Relaxed structures: Ba4Hg2BiAsSb2

In Ba4Hg2BiAsSb2, every Hg atom was replaced by Mg, Zn, Cd or Pb. Each began in the structure of Ba4Hg2BiAsSb2, and the atoms and the lattice relaxed within its symmetry.

Ba4Hg2BiAsSb2 (Pm), relaxed in r2SCAN0 (VASP):
{"group": "Pm", "cell": {"a": 8.603, "b": 4.861, "c": 9.186, "beta": 107.54}, "sites": [["As", "1a", 0.1515, 0, 0.2461], ["Ba", "1a", 0.7745, 0, 0.9985], ["Ba", "1a", 0.8963, 0, 0.5028], ["Ba", "1b", 0.1688, 0.5, 0.9937], ["Ba", "1b", 0.3569, 0.5, 0.4765], ["Bi", "1b", 0.7764, 0.5, 0.7231], ["Hg", "1a", 0.448, 0, 0.2162], ["Hg", "1b", 0.4969, 0.5, 0.8578], ["Sb", "1a", 0.3032, 0, 0.7746], ["Sb", "1b", 0.6276, 0.5, 0.2108]]}

Ba4Mg2BiAsSb2 (Pm), relaxed in HSE06 (our DFT code):
{"group": "Pm", "cell": {"a": 8.844, "b": 4.889, "c": 8.947, "beta": 106.92}, "sites": [["As", "1a", 0.1674, 0, 0.2442], ["Ba", "1a", 0.7966, 0, 0.0238], ["Ba", "1a", 0.8868, 0, 0.5087], ["Ba", "1b", 0.1469, 0.5, 0.9786], ["Ba", "1b", 0.3606, 0.5, 0.4706], ["Bi", "1b", 0.7649, 0.5, 0.7312], ["Mg", "1a", 0.4276, 0, 0.1518], ["Mg", "1b", 0.5074, 0.5, 0.8779], ["Sb", "1a", 0.3208, 0, 0.7935], ["Sb", "1b", 0.6209, 0.5, 0.2198]]}

Ba4Zn2BiAsSb2 (Pm), relaxed in PBEsol (our DFT code):
{"group": "Pm", "cell": {"a": 8.404, "b": 4.791, "c": 8.637, "beta": 105.86}, "sites": [["As", "1a", 0.161, 0, 0.2546], ["Ba", "1a", 0.7736, 0, 0.0081], ["Ba", "1a", 0.8932, 0, 0.4899], ["Ba", "1b", 0.162, 0.5, 0.9897], ["Ba", "1b", 0.3621, 0.5, 0.4821], ["Bi", "1b", 0.7713, 0.5, 0.7196], ["Sb", "1a", 0.3334, 0, 0.8045], ["Sb", "1b", 0.6078, 0.5, 0.2091], ["Zn", "1a", 0.4218, 0, 0.1687], ["Zn", "1b", 0.5138, 0.5, 0.8737]]}

Ba4Zn2BiAsSb2 (Pm), relaxed in HSE06 (our DFT code):
{"group": "Pm", "cell": {"a": 8.553, "b": 4.849, "c": 8.805, "beta": 105.81}, "sites": [["As", "1a", 0.1623, 0, 0.253], ["Ba", "1a", 0.7761, 0, 0.009], ["Ba", "1a", 0.8929, 0, 0.496], ["Ba", "1b", 0.1604, 0.5, 0.9889], ["Ba", "1b", 0.3643, 0.5, 0.4794], ["Bi", "1b", 0.7709, 0.5, 0.7241], ["Sb", "1a", 0.3337, 0, 0.8049], ["Sb", "1b", 0.6062, 0.5, 0.2057], ["Zn", "1a", 0.4201, 0, 0.1664], ["Zn", "1b", 0.5132, 0.5, 0.8727]]}

Ba4Cd2BiAsSb2 (Pm), relaxed in PBEsol (our DFT code):
{"group": "Pm", "cell": {"a": 8.571, "b": 4.883, "c": 8.782, "beta": 106.59}, "sites": [["As", "1a", 0.1538, 0, 0.2547], ["Ba", "1a", 0.78, 0, 0.0059], ["Ba", "1a", 0.8981, 0, 0.4964], ["Ba", "1b", 0.1549, 0.5, 0.9908], ["Ba", "1b", 0.36, 0.5, 0.475], ["Bi", "1b", 0.7734, 0.5, 0.7177], ["Cd", "1a", 0.4316, 0, 0.1713], ["Cd", "1b", 0.5072, 0.5, 0.8729], ["Sb", "1a", 0.3125, 0, 0.7933], ["Sb", "1b", 0.6284, 0.5, 0.222]]}

Ba4Cd2BiAsSb2 (Pm), relaxed in HSE06 (our DFT code):
{"group": "Pm", "cell": {"a": 8.742, "b": 4.93, "c": 8.962, "beta": 106.76}, "sites": [["As", "1a", 0.1566, 0, 0.2514], ["Ba", "1a", 0.7836, 0, 0.009], ["Ba", "1a", 0.8959, 0, 0.5029], ["Ba", "1b", 0.1538, 0.5, 0.9886], ["Ba", "1b", 0.3614, 0.5, 0.4725], ["Bi", "1b", 0.7722, 0.5, 0.7237], ["Cd", "1a", 0.4306, 0, 0.1685], ["Cd", "1b", 0.5064, 0.5, 0.8715], ["Sb", "1a", 0.3138, 0, 0.7933], ["Sb", "1b", 0.6258, 0.5, 0.2186]]}

Ba4Pb2BiAsSb2 (Pm), relaxed in PBEsol (our DFT code):
{"group": "Pm", "cell": {"a": 9.201, "b": 4.608, "c": 9.778, "beta": 108.13}, "sites": [["As", "1a", 0.2024, 0, 0.1926], ["Ba", "1a", 0.8388, 0, 0.0988], ["Ba", "1a", 0.8425, 0, 0.5656], ["Ba", "1b", 0.1465, 0.5, 0.9392], ["Ba", "1b", 0.3453, 0.5, 0.4334], ["Bi", "1b", 0.7655, 0.5, 0.8039], ["Pb", "1a", 0.4745, 0, 0.1314], ["Pb", "1b", 0.4626, 0.5, 0.8471], ["Sb", "1a", 0.2493, 0, 0.6805], ["Sb", "1b", 0.6726, 0.5, 0.3076]]}

Ba4Pb2BiAsSb2 (Pm), relaxed in r2SCAN0 (VASP):
{"group": "Pm", "cell": {"a": 9.164, "b": 4.651, "c": 10.134, "beta": 108.51}, "sites": [["As", "1a", 0.1989, 0, 0.1924], ["Ba", "1a", 0.8294, 0, 0.0877], ["Ba", "1a", 0.8412, 0, 0.5683], ["Ba", "1b", 0.1566, 0.5, 0.9462], ["Ba", "1b", 0.3362, 0.5, 0.4295], ["Bi", "1b", 0.7708, 0.5, 0.8027], ["Pb", "1a", 0.4758, 0, 0.1446], ["Pb", "1b", 0.4643, 0.5, 0.8389], ["Sb", "1a", 0.257, 0, 0.6811], ["Sb", "1b", 0.6697, 0.5, 0.3087]]}

Ba4Pb2BiAsSb2 (Pm), relaxed in HSE06 (our DFT code):
{"group": "Pm", "cell": {"a": 9.269, "b": 4.668, "c": 9.996, "beta": 107.76}, "sites": [["As", "1a", 0.2035, 0, 0.189], ["Ba", "1a", 0.8381, 0, 0.0977], ["Ba", "1a", 0.8383, 0, 0.5689], ["Ba", "1b", 0.1493, 0.5, 0.9393], ["Ba", "1b", 0.3379, 0.5, 0.4279], ["Bi", "1b", 0.7686, 0.5, 0.8088], ["Pb", "1a", 0.4777, 0, 0.137], ["Pb", "1b", 0.4623, 0.5, 0.8419], ["Sb", "1a", 0.2535, 0, 0.68], ["Sb", "1b", 0.6707, 0.5, 0.3094]]}

Ba4Pb2BiAsSb2 (Pm), held on the lattice of Ba4Hg2BiAsSb2, relaxed in r2SCAN (our DFT code):
{"group": "Pm", "cell": {"a": 8.589, "b": 4.932, "c": 9.155, "beta": 107.41}, "sites": [["As", "1a", 0.155, 0, 0.2394], ["Ba", "1a", 0.786, 0, 0.0262], ["Ba", "1a", 0.8893, 0, 0.5159], ["Ba", "1b", 0.1594, 0.5, 0.9773], ["Ba", "1b", 0.3473, 0.5, 0.4613], ["Bi", "1b", 0.7768, 0.5, 0.7375], ["Pb", "1a", 0.4439, 0, 0.1613], ["Pb", "1b", 0.4975, 0.5, 0.8663], ["Sb", "1a", 0.2882, 0, 0.7339], ["Sb", "1b", 0.6564, 0.5, 0.2808]]}

Ba4Pb2BiAsSb2 (Pm), held on the lattice of Ba4Hg2BiAsSb2, relaxed in PBEsol (our DFT code):
{"group": "Pm", "cell": {"a": 8.458, "b": 4.931, "c": 8.809, "beta": 107.06}, "sites": [["As", "1a", 0.1461, 0, 0.2489], ["Ba", "1a", 0.7847, 0, 0.013], ["Ba", "1a", 0.9025, 0, 0.5026], ["Ba", "1b", 0.1519, 0.5, 0.9812], ["Ba", "1b", 0.3468, 0.5, 0.4688], ["Bi", "1b", 0.7748, 0.5, 0.7185], ["Pb", "1a", 0.44, 0, 0.1631], ["Pb", "1b", 0.5038, 0.5, 0.8777], ["Sb", "1a", 0.291, 0, 0.7486], ["Sb", "1b", 0.6584, 0.5, 0.2777]]}

Ba4Pb2BiAsSb2 (Pm), held on the lattice of Ba4Hg2BiAsSb2, relaxed in HSE06 (our DFT code):
{"group": "Pm", "cell": {"a": 8.61, "b": 4.915, "c": 9.122, "beta": 107.42}, "sites": [["As", "1a", 0.1597, 0, 0.2362], ["Ba", "1a", 0.7888, 0, 0.0294], ["Ba", "1a", 0.8872, 0, 0.5198], ["Ba", "1b", 0.1573, 0.5, 0.9746], ["Ba", "1b", 0.3471, 0.5, 0.4596], ["Bi", "1b", 0.7731, 0.5, 0.7395], ["Pb", "1a", 0.4466, 0, 0.1585], ["Pb", "1b", 0.4955, 0.5, 0.8675], ["Sb", "1a", 0.2876, 0, 0.7316], ["Sb", "1b", 0.657, 0.5, 0.2834]]}
